Relaxed structures: TiAg

Superlattices of TiAg and TiAu were built with (100) interfaces. Each has n planes of Ag and then n of Au, and n was varied. Each stands free: its atoms and lattice relaxed, so the two kinds of layer share one in-plane lattice. The two pure crystals are given unstrained, in the same structure.

TiAg (Pmma), spin-polarized, relaxed in r2SCAN:
{"group": "Pmma", "cell": {"a": 4.657, "b": 2.911, "c": 5.059}, "sites": [["Ag", "2f", 0.25, 0.5, 0.3361], ["Ti", "2e", 0.25, 0, 0.834]]}

TiAg (Pmma), spin-polarized, relaxed in PBEsol:
{"group": "Pmma", "cell": {"a": 4.686, "b": 2.751, "c": 5.061}, "sites": [["Ag", "2f", 0.25, 0.5, 0.3329], ["Ti", "2e", 0.25, 0, 0.8258]]}

TiAg (Pmma), spin-polarized, relaxed in HSE06:
{"group": "Pmma", "cell": {"a": 4.679, "b": 2.902, "c": 5.126}, "sites": [["Ag", "2f", 0.25, 0.5, 0.3381], ["Ti", "2e", 0.25, 0, 0.8378]]}

TiAg (Pmma), spin-polarized, relaxed in HISS (doubtful):
{"group": "Pmma", "cell": {"a": 4.667, "b": 2.915, "c": 5.163}, "sites": [["Ag", "2f", 0.25, 0.5, 0.3386], ["Ti", "2e", 0.25, 0, 0.8386]]}

Ti2AgAu (Pmm2), 1 + 1 superlattice, spin-polarized, relaxed in r2SCAN:
{"group": "Pmm2", "cell": {"a": 2.946, "b": 4.628, "c": 4.98}, "sites": [["Ag", "1d", 0.5, 0.5, 0.6703], ["Au", "1c", 0.5, 0, 0.3293], ["Ti", "1a", 0, 0, 0.8255], ["Ti", "1b", 0, 0.5, 0.1749]]}

Ti2AgAu (Pmm2), 1 + 1 superlattice, spin-polarized, relaxed in PBEsol:
{"group": "Pmm2", "cell": {"a": 2.825, "b": 4.633, "c": 4.97}, "sites": [["Ag", "1d", 0.5, 0.5, 0.674], ["Au", "1c", 0.5, 0, 0.3251], ["Ti", "1a", 0, 0, 0.819], ["Ti", "1b", 0, 0.5, 0.182]]}

Ti2AgAu (Pmm2), 1 + 1 superlattice, spin-polarized, relaxed in HSE06:
{"group": "Pmm2", "cell": {"a": 2.93, "b": 4.648, "c": 5.019}, "sites": [["Ag", "1d", 0.5, 0.5, 0.6684], ["Au", "1c", 0.5, 0, 0.3311], ["Ti", "1a", 0, 0, 0.8284], ["Ti", "1b", 0, 0.5, 0.1721]]}

Ti2AgAu (Pmm2), 1 + 1 superlattice, spin-polarized, relaxed in HISS (doubtful):
{"group": "Pmm2", "cell": {"a": 2.93, "b": 4.653, "c": 5.047}, "sites": [["Ag", "1d", 0.5, 0.5, 0.6667], ["Au", "1c", 0.5, 0, 0.3323], ["Ti", "1a", 0, 0, 0.8296], ["Ti", "1b", 0, 0.5, 0.1714]]}

Ti2AgAu (P2/m), 2 + 2 superlattice, spin-polarized, relaxed in PBEsol:
{"group": "P2/m", "cell": {"a": 4.972, "b": 2.824, "c": 9.282, "beta": 90.08}, "sites": [["Ag", "2n", 0.3247, 0.5, 0.8768], ["Au", "2n", 0.3262, 0.5, 0.3729], ["Ti", "2m", 0.1814, 0, 0.1281], ["Ti", "2m", 0.1819, 0, 0.6215]]}

Ti2AgAu (P2/m), 2 + 2 superlattice, spin-polarized, relaxed in HSE06:
{"group": "P2/m", "cell": {"a": 5.028, "b": 2.928, "c": 9.308, "beta": 90.3}, "sites": [["Ag", "2n", 0.3337, 0.5, 0.8765], ["Au", "2n", 0.3298, 0.5, 0.3731], ["Ti", "2m", 0.1653, 0, 0.1297], ["Ti", "2m", 0.1773, 0, 0.6203]]}

Ti2AgAu (P2/m), 2 + 2 superlattice, spin-polarized, relaxed in HISS (doubtful):
{"group": "P2/m", "cell": {"a": 5.053, "b": 2.936, "c": 9.335, "beta": 90.41}, "sites": [["Ag", "2n", 0.3364, 0.5, 0.8757], ["Au", "2n", 0.3287, 0.5, 0.3739], ["Ti", "2m", 0.1627, 0, 0.1307], ["Ti", "2m", 0.1807, 0, 0.6193]]}

Ti2AgAu (Pmm2), 3 + 3 superlattice, spin-polarized, relaxed in r2SCAN:
{"group": "Pmm2", "cell": {"a": 2.96, "b": 13.901, "c": 4.967}, "sites": [["Ag", "1d", 0.5, 0.5, 0.3329], ["Ag", "2h", 0.5, 0.3337, 0.6707], ["Au", "1c", 0.5, 0, 0.6727], ["Au", "2h", 0.5, 0.1673, 0.3264], ["Ti", "1a", 0, 0, 0.1792], ["Ti", "1b", 0, 0.5, 0.8321], ["Ti", "2g", 0, 0.1638, 0.8208], ["Ti", "2g", 0, 0.3303, 0.1736]]}

Ti2AgAu (Pmm2), 3 + 3 superlattice, spin-polarized, relaxed in PBEsol:
{"group": "Pmm2", "cell": {"a": 2.83, "b": 13.909, "c": 4.968}, "sites": [["Ag", "1d", 0.5, 0.5, 0.3284], ["Ag", "2h", 0.5, 0.3337, 0.6737], ["Au", "1c", 0.5, 0, 0.6756], ["Au", "2h", 0.5, 0.1672, 0.3238], ["Ti", "1a", 0, 0, 0.1833], ["Ti", "1b", 0, 0.5, 0.8222], ["Ti", "2g", 0, 0.1645, 0.8166], ["Ti", "2g", 0, 0.3311, 0.1811]]}

Ti2AgAu (Pmm2), 3 + 3 superlattice, spin-polarized, relaxed in HSE06:
{"group": "Pmm2", "cell": {"a": 2.937, "b": 13.958, "c": 5.019}, "sites": [["Ag", "1d", 0.5, 0.5, 0.3368], ["Ag", "2h", 0.5, 0.3334, 0.668], ["Au", "1c", 0.5, 0, 0.6696], ["Au", "2h", 0.5, 0.1669, 0.3287], ["Ti", "1a", 0, 0, 0.1767], ["Ti", "1b", 0, 0.5, 0.8396], ["Ti", "2g", 0, 0.1628, 0.8235], ["Ti", "2g", 0, 0.3291, 0.1684]]}

Ti2AgAu (Pmm2), 3 + 3 superlattice, spin-polarized, relaxed in HISS (doubtful):
{"group": "Pmm2", "cell": {"a": 2.957, "b": 14.048, "c": 5.047}, "sites": [["Ag", "1d", 0.5, 0.5, 0.3459], ["Ag", "2h", 0.5, 0.3322, 0.6723], ["Au", "1c", 0.5, 0, 0.6583], ["Au", "2h", 0.5, 0.1679, 0.3238], ["Ti", "1a", 0, 0, 0.1698], ["Ti", "1b", 0, 0.5, 0.8482], ["Ti", "2g", 0, 0.1605, 0.8189], ["Ti", "2g", 0, 0.3287, 0.1739]]}

Ti2AgAu (P2/m), 4 + 4 superlattice, spin-polarized, relaxed in r2SCAN:
{"group": "P2/m", "cell": {"a": 4.974, "b": 2.955, "c": 18.536, "beta": 90.1}, "sites": [["Ag", "2n", 0.3302, 0.5, 0.8124], ["Ag", "2n", 0.3324, 0.5, 0.0631], ["Au", "2n", 0.3263, 0.5, 0.5618], ["Au", "2n", 0.3273, 0.5, 0.3124], ["Ti", "2m", 0.1693, 0, 0.9373], ["Ti", "2m", 0.1722, 0, 0.1904], ["Ti", "2m", 0.1787, 0, 0.6847], ["Ti", "2m", 0.1789, 0, 0.4376]]}

Ti2AgAu (P2/m), 4 + 4 superlattice, spin-polarized, relaxed in PBEsol:
{"group": "P2/m", "cell": {"a": 4.969, "b": 2.83, "c": 18.546, "beta": 90.02}, "sites": [["Ag", "2n", 0.3247, 0.5, 0.8126], ["Ag", "2n", 0.3293, 0.5, 0.0632], ["Au", "2n", 0.3223, 0.5, 0.5618], ["Au", "2n", 0.3254, 0.5, 0.3124], ["Ti", "2m", 0.1779, 0, 0.9376], ["Ti", "2m", 0.182, 0, 0.1895], ["Ti", "2m", 0.1827, 0, 0.6855], ["Ti", "2m", 0.1838, 0, 0.4374]]}

Ti2AgAu (P2/m), 4 + 4 superlattice, spin-polarized, relaxed in HSE06:
{"group": "P2/m", "cell": {"a": 5.023, "b": 2.932, "c": 18.613, "beta": 90.09}, "sites": [["Ag", "2n", 0.3328, 0.5, 0.812], ["Ag", "2n", 0.3352, 0.5, 0.0632], ["Au", "2n", 0.3289, 0.5, 0.5616], ["Au", "2n", 0.3293, 0.5, 0.313], ["Ti", "2m", 0.1633, 0, 0.9369], ["Ti", "2m", 0.1679, 0, 0.1916], ["Ti", "2m", 0.1771, 0, 0.4378], ["Ti", "2m", 0.1772, 0, 0.6837]]}

Ti2AgAu (P2/m), 4 + 4 superlattice, spin-polarized, relaxed in HISS (doubtful):
{"group": "P2/m", "cell": {"a": 5.06, "b": 2.944, "c": 18.71, "beta": 90.57}, "sites": [["Ag", "2n", 0.3293, 0.5, 0.0631], ["Ag", "2n", 0.3474, 0.5, 0.8103], ["Au", "2n", 0.3183, 0.5, 0.3139], ["Au", "2n", 0.3355, 0.5, 0.5621], ["Ti", "2m", 0.155, 0, 0.1934], ["Ti", "2m", 0.1706, 0, 0.4387], ["Ti", "2m", 0.171, 0, 0.9362], ["Ti", "2m", 0.1892, 0, 0.6828]]}

TiAu (Pmma), spin-polarized, relaxed in r2SCAN:
{"group": "Pmma", "cell": {"a": 4.607, "b": 2.962, "c": 4.941}, "sites": [["Au", "2f", 0.25, 0.5, 0.3247], ["Ti", "2e", 0.25, 0, 0.8206]]}

TiAu (Pmma), spin-polarized, relaxed in HSE06:
{"group": "Pmma", "cell": {"a": 4.612, "b": 2.969, "c": 4.943}, "sites": [["Au", "2f", 0.25, 0.5, 0.3259], ["Ti", "2e", 0.25, 0, 0.8213]]}

TiAu (Pmma), spin-polarized, relaxed in HISS (doubtful):
{"group": "Pmma", "cell": {"a": 4.625, "b": 2.926, "c": 5.007}, "sites": [["Au", "2f", 0.25, 0.5, 0.3295], ["Ti", "2e", 0.25, 0, 0.8248]]}
